Relaxed structures: Sr2Ca2Sb2Se

In Sr2Ca2Sb2Se, every Se atom was replaced by S or Te. Each began in the structure of Sr2Ca2Sb2Se, and the atoms and the lattice relaxed within its symmetry.

Sr2Ca2Sb2Se (I4/mmm), unstable to distortion according to a learned potential, relaxed in LDA (GPAW):
{"group": "I4/mmm", "cell": {"a": 5.2, "c": 16.823}, "sites": [["Ca", "4c", 0, 0.5, 0], ["Sb", "4e", 0, 0, 0.3711], ["Se", "2a", 0, 0, 0], ["Sr", "4e", 0, 0, 0.1785]]}

Sr2Ca2Sb2Se (I4/mmm), unstable to distortion according to a learned potential, relaxed in r2SCAN+rVV10 (VASP):
{"group": "I4/mmm", "cell": {"a": 5.303, "c": 17.21}, "sites": [["Ca", "4c", 0, 0.5, 0], ["Sb", "4e", 0, 0, 0.3702], ["Se", "2a", 0, 0, 0], ["Sr", "4e", 0, 0, 0.1784]]}

Sr2Ca2Sb2Se (I4/mmm), unstable to distortion according to a learned potential, relaxed in MS1 (VASP):
{"group": "I4/mmm", "cell": {"a": 5.366, "c": 17.332}, "sites": [["Ca", "4c", 0, 0.5, 0], ["Sb", "4e", 0, 0, 0.3702], ["Se", "2a", 0, 0, 0], ["Sr", "4e", 0, 0, 0.1787]]}

Sr2Ca2Sb2Se (I4/mmm), unstable to distortion according to a learned potential, relaxed in TPSSh (VASP):
{"group": "I4/mmm", "cell": {"a": 5.332, "c": 17.284}, "sites": [["Ca", "4c", 0, 0.5, 0], ["Sb", "4e", 0, 0, 0.3704], ["Se", "2a", 0, 0, 0], ["Sr", "4e", 0, 0, 0.1788]]}

Sr2Ca2Sb2S (I4/mmm), relaxed in PBEsol (ABINIT):
{"group": "I4/mmm", "cell": {"a": 5.127, "c": 16.956}, "sites": [["Ca", "4c", 0, 0.5, 0], ["S", "2a", 0, 0, 0], ["Sb", "4e", 0, 0, 0.3696], ["Sr", "4e", 0, 0, 0.175]]}

Sr2Ca2Sb2S (I4/mmm), relaxed in r2SCAN (VASP):
{"group": "I4/mmm", "cell": {"a": 5.194, "c": 17.192}, "sites": [["Ca", "4c", 0, 0.5, 0], ["S", "2a", 0, 0, 0], ["Sb", "4e", 0, 0, 0.3691], ["Sr", "4e", 0, 0, 0.1751]]}

Sr2Ca2Sb2S (I4/mmm), relaxed in LDA (GPAW):
{"group": "I4/mmm", "cell": {"a": 5.072, "c": 16.751}, "sites": [["Ca", "4c", 0, 0.5, 0], ["S", "2a", 0, 0, 0], ["Sb", "4e", 0, 0, 0.3698], ["Sr", "4e", 0, 0, 0.175]]}

Sr2Ca2Sb2S (I4/mmm), relaxed in r2SCAN+rVV10 (VASP):
{"group": "I4/mmm", "cell": {"a": 5.173, "c": 17.125}, "sites": [["Ca", "4c", 0, 0.5, 0], ["S", "2a", 0, 0, 0], ["Sb", "4e", 0, 0, 0.3692], ["Sr", "4e", 0, 0, 0.1752]]}

Sr2Ca2Sb2S (I4/mmm), relaxed in MS1 (VASP):
{"group": "I4/mmm", "cell": {"a": 5.233, "c": 17.27}, "sites": [["Ca", "4c", 0, 0.5, 0], ["S", "2a", 0, 0, 0], ["Sb", "4e", 0, 0, 0.3691], ["Sr", "4e", 0, 0, 0.1753]]}

Sr2Ca2Sb2S (I4/mmm), relaxed in TPSSh (VASP):
{"group": "I4/mmm", "cell": {"a": 5.198, "c": 17.209}, "sites": [["Ca", "4c", 0, 0.5, 0], ["S", "2a", 0, 0, 0], ["Sb", "4e", 0, 0, 0.3693], ["Sr", "4e", 0, 0, 0.1753]]}

Sr2Ca2Sb2Te (I4/mmm), unstable to distortion according to a learned potential, relaxed in PBEsol (ABINIT):
{"group": "I4/mmm", "cell": {"a": 5.532, "c": 17.137}, "sites": [["Ca", "4c", 0, 0.5, 0], ["Sb", "4e", 0, 0, 0.3743], ["Sr", "4e", 0, 0, 0.1856], ["Te", "2a", 0, 0, 0]]}

Sr2Ca2Sb2Te (I4/mmm), unstable to distortion according to a learned potential, relaxed in r2SCAN (VASP):
{"group": "I4/mmm", "cell": {"a": 5.601, "c": 17.408}, "sites": [["Ca", "4c", 0, 0.5, 0], ["Sb", "4e", 0, 0, 0.3727], ["Sr", "4e", 0, 0, 0.1854], ["Te", "2a", 0, 0, 0]]}

Sr2Ca2Sb2Te (I4/mmm), unstable to distortion according to a learned potential, relaxed in LDA (GPAW):
{"group": "I4/mmm", "cell": {"a": 5.464, "c": 16.935}, "sites": [["Ca", "4c", 0, 0.5, 0], ["Sb", "4e", 0, 0, 0.3745], ["Sr", "4e", 0, 0, 0.1855], ["Te", "2a", 0, 0, 0]]}

Sr2Ca2Sb2Te (I4/mmm), unstable to distortion according to a learned potential, relaxed in r2SCAN+rVV10 (VASP):
{"group": "I4/mmm", "cell": {"a": 5.575, "c": 17.353}, "sites": [["Ca", "4c", 0, 0.5, 0], ["Sb", "4e", 0, 0, 0.373], ["Sr", "4e", 0, 0, 0.1852], ["Te", "2a", 0, 0, 0]]}

Sr2Ca2Sb2Te (I4/mmm), unstable to distortion according to a learned potential, relaxed in MS1 (VASP):
{"group": "I4/mmm", "cell": {"a": 5.641, "c": 17.449}, "sites": [["Ca", "4c", 0, 0.5, 0], ["Sb", "4e", 0, 0, 0.3732], ["Sr", "4e", 0, 0, 0.1856], ["Te", "2a", 0, 0, 0]]}

Sr2Ca2Sb2Te (I4/mmm), unstable to distortion according to a learned potential, relaxed in TPSSh (VASP):
{"group": "I4/mmm", "cell": {"a": 5.608, "c": 17.412}, "sites": [["Ca", "4c", 0, 0.5, 0], ["Sb", "4e", 0, 0, 0.3733], ["Sr", "4e", 0, 0, 0.1857], ["Te", "2a", 0, 0, 0]]}

Sr2Ca2Sb2S (I4/mmm), held on the lattice of Sr2Ca2Sb2Se, relaxed in HSE06 (VASP):
{"group": "I4/mmm", "cell": {"a": 5.324, "c": 17.232}, "sites": [["Ca", "4c", 0, 0.5, 0], ["S", "2a", 0, 0, 0], ["Sb", "4e", 0, 0, 0.3698], ["Sr", "4e", 0, 0, 0.1755]]}

Sr2Ca2Sb2S (I4/mmm), held on the lattice of Sr2Ca2Sb2Se, relaxed in PBEsol (ABINIT):
{"group": "I4/mmm", "cell": {"a": 5.258, "c": 17.026}, "sites": [["Ca", "4c", 0, 0.5, 0], ["S", "2a", 0, 0, 0], ["Sb", "4e", 0, 0, 0.3704], ["Sr", "4e", 0, 0, 0.1751]]}

Sr2Ca2Sb2S (I4/mmm), held on the lattice of Sr2Ca2Sb2Se, relaxed in r2SCAN (VASP):
{"group": "I4/mmm", "cell": {"a": 5.325, "c": 17.27}, "sites": [["Ca", "4c", 0, 0.5, 0], ["S", "2a", 0, 0, 0], ["Sb", "4e", 0, 0, 0.3697], ["Sr", "4e", 0, 0, 0.1753]]}

Sr2Ca2Sb2S (I4/mmm), held on the lattice of Sr2Ca2Sb2Se, relaxed in LDA (GPAW):
{"group": "I4/mmm", "cell": {"a": 5.2, "c": 16.824}, "sites": [["Ca", "4c", 0, 0.5, 0], ["S", "2a", 0, 0, 0], ["Sb", "4e", 0, 0, 0.3705], ["Sr", "4e", 0, 0, 0.1751]]}

Sr2Ca2Sb2S (I4/mmm), held on the lattice of Sr2Ca2Sb2Se, relaxed in r2SCAN+rVV10 (VASP):
{"group": "I4/mmm", "cell": {"a": 5.302, "c": 17.207}, "sites": [["Ca", "4c", 0, 0.5, 0], ["S", "2a", 0, 0, 0], ["Sb", "4e", 0, 0, 0.3698], ["Sr", "4e", 0, 0, 0.1752]]}

Sr2Ca2Sb2S (I4/mmm), held on the lattice of Sr2Ca2Sb2Se, relaxed in MS1 (VASP):
{"group": "I4/mmm", "cell": {"a": 5.366, "c": 17.333}, "sites": [["Ca", "4c", 0, 0.5, 0], ["S", "2a", 0, 0, 0], ["Sb", "4e", 0, 0, 0.3698], ["Sr", "4e", 0, 0, 0.1754]]}

Sr2Ca2Sb2S (I4/mmm), held on the lattice of Sr2Ca2Sb2Se, relaxed in TPSSh (VASP):
{"group": "I4/mmm", "cell": {"a": 5.332, "c": 17.284}, "sites": [["Ca", "4c", 0, 0.5, 0], ["S", "2a", 0, 0, 0], ["Sb", "4e", 0, 0, 0.37], ["Sr", "4e", 0, 0, 0.1755]]}
